Relaxed structures: Na3VS2Se2

In Na3VS2Se2, every Na atom was replaced by K or Ag. Each began in the structure of Na3VS2Se2, and the atoms and the lattice relaxed within its symmetry.

Na3VS2Se2 (Cmm2), relaxed in r2SCAN+D3(BJ):
{"group": "Cmm2", "cell": {"a": 9.304, "b": 10.041, "c": 6.848}, "sites": [["Na", "2a", 0, 0, 0.0053], ["Na", "4c", 0.25, 0.25, 0.5129], ["S", "4e", 0, 0.1746, 0.6951], ["Se", "4d", 0.202, 0, 0.3206], ["V", "2a", 0, 0, 0.513]]}

K3VS2Se2 (Cmm2), relaxed in PBEsol:
{"group": "Cmm2", "cell": {"a": 10.581, "b": 11.205, "c": 7.708}, "sites": [["K", "2a", 0, 0, 0.0032], ["K", "4c", 0.25, 0.25, 0.5161], ["S", "4e", 0, 0.156, 0.6726], ["Se", "4d", 0.1764, 0, 0.3414], ["V", "2a", 0, 0, 0.5121]]}

Ag3VS2Se2 (Cmm2), relaxed in PBEsol:
{"group": "Cmm2", "cell": {"a": 8.174, "b": 8.632, "c": 5.945}, "sites": [["Ag", "2a", 0, 0, 0.0103], ["Ag", "4c", 0.25, 0.25, 0.5135], ["S", "4e", 0, 0.2097, 0.7304], ["Se", "4d", 0.2404, 0, 0.2822], ["V", "2a", 0, 0, 0.5129]]}

Ag3VS2Se2 (Cmm2), relaxed in r2SCAN+D3(BJ):
{"group": "Cmm2", "cell": {"a": 8.181, "b": 8.767, "c": 5.991}, "sites": [["Ag", "2a", 0, 0, 0.0131], ["Ag", "4c", 0.25, 0.25, 0.5102], ["S", "4e", 0, 0.2062, 0.7296], ["Se", "4d", 0.2411, 0, 0.2845], ["V", "2a", 0, 0, 0.5138]]}

Ag3VS2Se2 (Cmm2), held on the lattice of Na3VS2Se2, relaxed in r2SCAN:
{"group": "Cmm2", "cell": {"a": 9.493, "b": 10.08, "c": 6.926}, "sites": [["Ag", "2a", 0, 0, 0.0033], ["Ag", "4c", 0.25, 0.25, 0.4881], ["S", "4e", 0, 0.1773, 0.7063], ["Se", "4d", 0.2013, 0, 0.3266], ["V", "2a", 0, 0, 0.5303]]}

Ag3VS2Se2 (Cmm2), held on the lattice of Na3VS2Se2, relaxed in PBEsol:
{"group": "Cmm2", "cell": {"a": 9.482, "b": 10.039, "c": 6.908}, "sites": [["Ag", "2a", 0, 0, 0.9711], ["Ag", "4c", 0.25, 0.25, 0.4833], ["S", "4e", 0, 0.1808, 0.7127], ["Se", "4d", 0.2005, 0, 0.3352], ["V", "2a", 0, 0, 0.542]]}
